Computed properties of Rb5Cl3Br2 (Immm)

Rb5Cl3Br2 was modelled from K5Cl3Br2 (Immm; itself made from KCl by substitution) by replacing K by Rb.

How was it computed?
We optimised the atoms and lattice with plane-wave PBEsol in VASP, keeping the symmetry. We then ran the hybrid HSE06@PBE (GPAW) on the result. For comparison we relaxed it with the machine-learned potential PET-OMat-S.

Computing times, on virtual CPUs of a shared server
Method | k-points | One run
PBEsol (VASP) | 6×6×6 | not given
HSE06@PBE (GPAW) | 3×3×3 | 12 min on 4 CPUs
PET-OMat-S | n/a | under 1 s on 1 CPU
One run is the wall time to compute the 10-atom cell from scratch, at fixed geometry with those k-points, plus any analysis of its bands, orbitals and charges, which differs between methods.

The formation energy's elemental references include the Br2 molecule.

Where are the atoms?
The crystal is orthorhombic (Immm). Its primitive cell in POSCAR format:
Rb5Cl3Br2
1.0
-4.7011 0 0
0 6.6804 0
2.3505 -3.3402 -11.7996
Cl Rb Br
3 5 2
Direct
0.5969 0.0969 0.1938
0 0.5 0
0.4031 0.9031 0.8062
0.5961 0.5961 0.1921
0 0 0
0.4039 0.4039 0.8079
0.8053 0.8053 0.6106
0.1947 0.1947 0.3894
0.8002 0.3002 0.6004
0.1998 0.6998 0.3996

What does the calculation predict?
Property | Method and value
Band gap (eV) | PBEsol gives 4.41, HSE06@PBE gives 5.68
Formation energy (eV/atom) | PBEsol gives −1.927, PET-OMat-S gives −2.000
Volume per atom (Å³) | PBEsol gives 37.06, PET-OMat-S gives 39.86
Bulk modulus (GPa) | PET-OMat-S gives 13
Harmonic-mean electron mass (m_e) | PBEsol gives 0.395

In PBEsol the gap is direct; the valence edge is mainly Br p; the conduction edge is mainly Rb s, Cl s and Br s.

What is known of its stability?
At 0 K, PET-OMat-S finds no imaginary vibration in a supercell of 40 atoms.